Relaxed structures: Y3Ru2In

Biaxial strain was applied to Y3Ru2In in the (110) plane. Positive strain is tensile. Indices refer to the conventional cell of the ordered crystal (P4/mmm). The atoms and the rest of the lattice relaxed, so that the only stress is the imposed one.

Y3Ru2In (P4/mmm), relaxed in WC (GPAW):
{"group": "P4/mmm", "cell": {"a": 3.426, "c": 10.857}, "sites": [["In", "1d", 0.5, 0.5, 0.5], ["Ru", "2h", 0.5, 0.5, 0.1573], ["Y", "1a", 0, 0, 0], ["Y", "2g", 0, 0, 0.3015]]}

Y3Ru2In (P4/mmm), relaxed in BEEF-vdW (VASP):
{"group": "P4/mmm", "cell": {"a": 3.484, "c": 11.052}, "sites": [["In", "1d", 0.5, 0.5, 0.5], ["Ru", "2h", 0.5, 0.5, 0.1574], ["Y", "1a", 0, 0, 0], ["Y", "2g", 0, 0, 0.3007]]}

Y3Ru2In (P4/mmm), -2% biaxial strain in the (110) plane, relaxed in r2SCAN (our DFT code):
{"group": "Cmmm", "cell": {"a": 4.803, "b": 4.99, "c": 10.738}, "sites": [["In", "2c", 0, 0.5, 0.5], ["Ru", "4l", 0, 0.5, 0.1584], ["Y", "2a", 0, 0, 0], ["Y", "4k", 0, 0, 0.3035]]}

Y3Ru2In (P4/mmm), -2% biaxial strain in the (110) plane, relaxed in PBEsol (our DFT code):
{"group": "Cmmm", "cell": {"a": 4.742, "b": 4.93, "c": 10.656}, "sites": [["In", "2c", 0, 0.5, 0.5], ["Ru", "4l", 0, 0.5, 0.1582], ["Y", "2a", 0, 0, 0], ["Y", "4k", 0, 0, 0.3034]]}

Y3Ru2In (P4/mmm), -2% biaxial strain in the (110) plane, relaxed in BEEF-vdW (VASP):
{"group": "Cmmm", "cell": {"a": 4.829, "b": 5.016, "c": 10.831}, "sites": [["In", "2c", 0, 0.5, 0.5], ["Ru", "4l", 0, 0.5, 0.1587], ["Y", "2a", 0, 0, 0], ["Y", "4k", 0, 0, 0.3035]]}

Y3Ru2In (P4/mmm), -2% biaxial strain in the (110) plane, relaxed in HSE06 (our DFT code):
{"group": "Cmmm", "cell": {"a": 4.8, "b": 4.983, "c": 10.696}, "sites": [["In", "2c", 0, 0.5, 0.5], ["Ru", "4l", 0, 0.5, 0.159], ["Y", "2a", 0, 0, 0], ["Y", "4k", 0, 0, 0.3022]]}

Y3Ru2In (P4/mmm), -1% biaxial strain in the (110) plane, relaxed in r2SCAN (our DFT code):
{"group": "Cmmm", "cell": {"a": 4.852, "b": 4.946, "c": 10.847}, "sites": [["In", "2c", 0, 0.5, 0.5], ["Ru", "4l", 0, 0.5, 0.1578], ["Y", "2a", 0, 0, 0], ["Y", "4k", 0, 0, 0.3022]]}

Y3Ru2In (P4/mmm), -1% biaxial strain in the (110) plane, relaxed in PBEsol (our DFT code):
{"group": "Cmmm", "cell": {"a": 4.791, "b": 4.885, "c": 10.765}, "sites": [["In", "2c", 0, 0.5, 0.5], ["Ru", "4l", 0, 0.5, 0.1576], ["Y", "2a", 0, 0, 0], ["Y", "4k", 0, 0, 0.3021]]}

Y3Ru2In (P4/mmm), -1% biaxial strain in the (110) plane, relaxed in BEEF-vdW (VASP):
{"group": "Cmmm", "cell": {"a": 4.878, "b": 4.972, "c": 10.942}, "sites": [["In", "2c", 0, 0.5, 0.5], ["Ru", "4l", 0, 0.5, 0.158], ["Y", "2a", 0, 0, 0], ["Y", "4k", 0, 0, 0.3021]]}

Y3Ru2In (P4/mmm), -1% biaxial strain in the (110) plane, relaxed in HSE06 (our DFT code):
{"group": "Cmmm", "cell": {"a": 4.849, "b": 4.942, "c": 10.805}, "sites": [["In", "2c", 0, 0.5, 0.5], ["Ru", "4l", 0, 0.5, 0.1583], ["Y", "2a", 0, 0, 0], ["Y", "4k", 0, 0, 0.301]]}

Y3Ru2In (P4/mmm), +1% biaxial strain in the (110) plane, relaxed in r2SCAN (our DFT code):
{"group": "Cmmm", "cell": {"a": 4.857, "b": 4.95, "c": 11.066}, "sites": [["In", "2c", 0, 0.5, 0.5], ["Ru", "4l", 0, 0.5, 0.1567], ["Y", "2a", 0, 0, 0], ["Y", "4k", 0, 0, 0.2993]]}

Y3Ru2In (P4/mmm), +1% biaxial strain in the (110) plane, relaxed in PBEsol (our DFT code):
{"group": "Cmmm", "cell": {"a": 4.793, "b": 4.888, "c": 10.983}, "sites": [["In", "2c", 0, 0.5, 0.5], ["Ru", "4l", 0, 0.5, 0.1563], ["Y", "2a", 0, 0, 0], ["Y", "4k", 0, 0, 0.2991]]}

Y3Ru2In (P4/mmm), +1% biaxial strain in the (110) plane, relaxed in BEEF-vdW (VASP):
{"group": "Cmmm", "cell": {"a": 4.883, "b": 4.977, "c": 11.163}, "sites": [["In", "2c", 0, 0.5, 0.5], ["Ru", "4l", 0, 0.5, 0.1567], ["Y", "2a", 0, 0, 0], ["Y", "4k", 0, 0, 0.2991]]}

Y3Ru2In (P4/mmm), +1% biaxial strain in the (110) plane, relaxed in HSE06 (our DFT code):
{"group": "Cmmm", "cell": {"a": 4.855, "b": 4.947, "c": 11.023}, "sites": [["In", "2c", 0, 0.5, 0.5], ["Ru", "4l", 0, 0.5, 0.1568], ["Y", "2a", 0, 0, 0], ["Y", "4k", 0, 0, 0.2985]]}

Y3Ru2In (P4/mmm), +2% biaxial strain in the (110) plane, relaxed in r2SCAN (our DFT code):
{"group": "Cmmm", "cell": {"a": 4.812, "b": 4.999, "c": 11.176}, "sites": [["In", "2c", 0, 0.5, 0.5], ["Ru", "4l", 0, 0.5, 0.156], ["Y", "2a", 0, 0, 0], ["Y", "4k", 0, 0, 0.2977]]}

Y3Ru2In (P4/mmm), +2% biaxial strain in the (110) plane, relaxed in PBEsol (our DFT code):
{"group": "Cmmm", "cell": {"a": 4.746, "b": 4.936, "c": 11.091}, "sites": [["In", "2c", 0, 0.5, 0.5], ["Ru", "4l", 0, 0.5, 0.1555], ["Y", "2a", 0, 0, 0], ["Y", "4k", 0, 0, 0.2975]]}

Y3Ru2In (P4/mmm), +2% biaxial strain in the (110) plane, relaxed in WC (GPAW):
{"group": "Cmmm", "cell": {"a": 4.753, "b": 4.943, "c": 11.068}, "sites": [["In", "2c", 0, 0.5, 0.5], ["Ru", "4l", 0, 0.5, 0.1559], ["Y", "2a", 0, 0, 0], ["Y", "4k", 0, 0, 0.2987]]}

Y3Ru2In (P4/mmm), +2% biaxial strain in the (110) plane, relaxed in BEEF-vdW (VASP):
{"group": "Cmmm", "cell": {"a": 4.837, "b": 5.026, "c": 11.274}, "sites": [["In", "2c", 0, 0.5, 0.5], ["Ru", "4l", 0, 0.5, 0.156], ["Y", "2a", 0, 0, 0], ["Y", "4k", 0, 0, 0.2975]]}

Y3Ru2In (P4/mmm), +2% biaxial strain in the (110) plane, relaxed in HSE06 (our DFT code):
{"group": "Cmmm", "cell": {"a": 4.81, "b": 4.996, "c": 11.132}, "sites": [["In", "2c", 0, 0.5, 0.5], ["Ru", "4l", 0, 0.5, 0.156], ["Y", "2a", 0, 0, 0], ["Y", "4k", 0, 0, 0.2974]]}

Y3Ru2In (P4/mmm), +2% biaxial strain in the (110) plane, other dimensions held, relaxed in r2SCAN (our DFT code):
{"group": "Cmmm", "cell": {"a": 4.901, "b": 4.999, "c": 11.176}, "sites": [["In", "2c", 0, 0.5, 0.5], ["Ru", "4l", 0, 0.5, 0.1563], ["Y", "2a", 0, 0, 0], ["Y", "4k", 0, 0, 0.2976]]}

Y3Ru2In (P4/mmm), +2% biaxial strain in the (110) plane, other dimensions held, relaxed in PBEsol (our DFT code):
{"group": "Cmmm", "cell": {"a": 4.839, "b": 4.936, "c": 11.091}, "sites": [["In", "2c", 0, 0.5, 0.5], ["Ru", "4l", 0, 0.5, 0.1559], ["Y", "2a", 0, 0, 0], ["Y", "4k", 0, 0, 0.2972]]}

Y3Ru2In (P4/mmm), +2% biaxial strain in the (110) plane, other dimensions held, relaxed in BEEF-vdW (VASP):
{"group": "Cmmm", "cell": {"a": 4.928, "b": 5.026, "c": 11.274}, "sites": [["In", "2c", 0, 0.5, 0.5], ["Ru", "4l", 0, 0.5, 0.1563], ["Y", "2a", 0, 0, 0], ["Y", "4k", 0, 0, 0.2972]]}

Y3Ru2In (P4/mmm), +2% biaxial strain in the (110) plane, other dimensions held, relaxed in HSE06 (our DFT code):
{"group": "Cmmm", "cell": {"a": 4.898, "b": 4.996, "c": 11.132}, "sites": [["In", "2c", 0, 0.5, 0.5], ["Ru", "4l", 0, 0.5, 0.1564], ["Y", "2a", 0, 0, 0], ["Y", "4k", 0, 0, 0.2969]]}
